Cu2CdZnO4 (P4/mmm)

This crystal was modelled from Mg2CdZnO4 (P4/mmm; itself made from Mg3ZnO4 by substitution) by replacing Mg by Cu.

VASP relaxed the cell in PBE, with PBE PAW potentials (O, Cu, Zn, Cd), a 520 eV cutoff, Gaussian smearing of 0.1 eV. A copy was also relaxed with the machine-learned potential SevenNet-l3i5.

Computing times, on virtual CPUs of a shared server
Method | k-points | One run
PBE (VASP) | 9×9×9 | 2.1 min on 1 CPU
SevenNet-l3i5 | n/a | 1 s on 1 CPU
One run is the wall time to compute the 8-atom cell from scratch, at fixed geometry with those k-points, plus any analysis of its bands, orbitals and charges, which differs between methods.

A machine-learned potential finds that this structure, once disturbed, distorts and gains at least 130 meV per atom. The density of states is a broadened average over interpolated bands, and can be 20% or more from the value at the Fermi level itself.

Property | Method and value
Formation energy (eV/atom) | PBE gives −0.683
Volume per atom (Å³) | PBE gives 10.96, SevenNet-l3i5 gives 10.83
Bulk modulus (GPa) | SevenNet-l3i5 gives 159
Density of states at E_F (states/eV per atom) | PBE gives 0.52

It has no band gap in PBE, and the states at the Fermi level are mainly Cu d and O p.

At 0 K, SevenNet-l3i5 finds it unstable, with imaginary vibration in a supercell of 64 atoms (down to 297i cm⁻¹).

data_Cu2CdZnO4
_symmetry_space_group_name_H-M 'P4/mmm'
_symmetry_Int_Tables_number 123
_cell_length_a 4.445
_cell_length_b 4.445
_cell_length_c 4.436
_cell_angle_alpha 90
_cell_angle_beta 90
_cell_angle_gamma 90
loop_
_atom_site_label
_atom_site_fract_x
_atom_site_fract_y
_atom_site_fract_z
O1 0 0.5 0
O2 0.5 0.5 0.5
O3 0 0 0.5
Cu1 0 0.5 0.5
Zn1 0 0 0
Cd1 0.5 0.5 0